HfZr2CN2 (C2)

This crystal was built from HfZr2CN2 (Imm2; itself made from ZrN by substitution) by rearranging the Zr and Hf atoms into a pattern of space group C2.

How was it computed?
VASP relaxed the cell in PBE, with PBE PAW potentials (C, N, Zr_sv, Hf_pv), a 520 eV cutoff, Gaussian smearing of 0.1 eV. A copy was also relaxed with the machine-learned potential PET-OMAD-S.

Computing times, on virtual CPUs of a shared server
Method | k-points | One run
PBE (VASP) | 7×6×7 | 3.8 min on 4 CPUs
PET-OMAD-S | n/a | under 1 s on 1 CPU
One run is the wall time to compute the 12-atom cell from scratch, at fixed geometry with those k-points, plus any analysis of its bands, orbitals and charges, which differs between methods.

The density of states is a broadened average over interpolated bands, and can be 20% or more from the value at the Fermi level itself. The formation energy's elemental references include diamond-cubic C. The k-mesh alone can make changes of about 3% in the density of states, so its trend here is hardly resolved.

Where are the atoms?
The crystal is monoclinic (C2). Its primitive cell in fractional coordinates:
a, b, c = 5.65, 5.646, 5.657 Å; α, β, γ = 80.49°, 119.96°, 109.32°
C 0.3247 0.0006 0.6578
C 0.833 0.4994 0.6578
N 0.9952 0.9997 0.9915
N 0.4963 0.5003 0.9915
N 0.1603 0.5002 0.3336
N 0.6733 0.9998 0.3336
Zr 0.2449 0.75 0.9899
Zr 0.7443 0.25 0.9886
Zr 0.5803 0.75 0.6606
Zr 0.4161 0.25 0.3323
Hf 0.0802 0.25 0.6604
Hf 0.9163 0.75 0.3327

What is known of its stability?
At 0 K, PET-OMAD-S finds no imaginary vibration at the zone centre.

What does the calculation predict?
Formation energy (eV/atom): PBE gives −1.541, PET-OMAD-S gives −1.688
Volume per atom (Å³): PBE gives 12.30, PET-OMAD-S gives 11.95
Bulk modulus (GPa): PET-OMAD-S gives 235
Density of states within 0.4 eV of E_F (states/eV per atom): PBE gives 0.27

It has no band gap in PBE, and the states at the Fermi level are mainly Zr d and Hf d.